Relaxed structures: Sr4SSe3

A uniaxial stress strained Sr4SSe3 along [11-20]. Positive strain is tensile. Indices refer to the conventional cell of the ordered crystal (R-3m). On the cubic axes of the simpler crystal in which S and Se aren't told apart, [11-20] is of the type <110>. The atoms and the rest of the lattice relaxed, so that the only stress is the imposed one.

Sr4SSe3 (R-3m), -1% uniaxial strain along [11-20], relaxed in PBE (VASP):
{"group": "C2/m", "cell": {"a": 7.657, "b": 4.368, "c": 14.696, "beta": 100.18}, "sites": [["S", "2a", 0, 0, 0], ["Se", "2d", 0, 0.5, 0.5], ["Se", "4i", 0.2489, 0.5, 0.2459], ["Sr", "4i", 0.1244, 0, 0.3729], ["Sr", "4i", 0.1267, 0.5, 0.8813]]}

Sr4SSe3 (R-3m), -0.5% uniaxial strain along [11-20], relaxed in PBE (VASP):
{"group": "C2/m", "cell": {"a": 7.649, "b": 4.39, "c": 14.669, "beta": 100.1}, "sites": [["S", "2a", 0, 0, 0], ["Se", "2d", 0, 0.5, 0.5], ["Se", "4i", 0.2487, 0.5, 0.2459], ["Sr", "4i", 0.1244, 0, 0.3729], ["Sr", "4i", 0.1269, 0.5, 0.8813]]}

Sr4SSe3 (R-3m), +0.5% uniaxial strain along [11-20], relaxed in PBE (VASP):
{"group": "C2/m", "cell": {"a": 7.634, "b": 4.434, "c": 14.618, "beta": 99.94}, "sites": [["S", "2a", 0, 0, 0], ["Se", "2d", 0, 0.5, 0.5], ["Se", "4i", 0.2485, 0.5, 0.2459], ["Sr", "4i", 0.1242, 0, 0.3729], ["Sr", "4i", 0.1273, 0.5, 0.8813]]}

Sr4SSe3 (R-3m), +1% uniaxial strain along [11-20], relaxed in PBE (VASP):
{"group": "C2/m", "cell": {"a": 7.626, "b": 4.456, "c": 14.592, "beta": 99.87}, "sites": [["S", "2a", 0, 0, 0], ["Se", "2d", 0, 0.5, 0.5], ["Se", "4i", 0.2483, 0.5, 0.2458], ["Sr", "4i", 0.1242, 0, 0.3729], ["Sr", "4i", 0.1275, 0.5, 0.8813]]}

Sr4SSe3 (R-3m), +1% uniaxial strain along [11-20], other dimensions held, relaxed in PBE (VASP):
{"group": "C2/m", "cell": {"a": 7.641, "b": 4.456, "c": 14.643, "beta": 100.02}, "sites": [["S", "2a", 0, 0, 0], ["Se", "2d", 0, 0.5, 0.5], ["Se", "4i", 0.2484, 0.5, 0.2459], ["Sr", "4i", 0.1242, 0, 0.3729], ["Sr", "4i", 0.1275, 0.5, 0.8813]]}
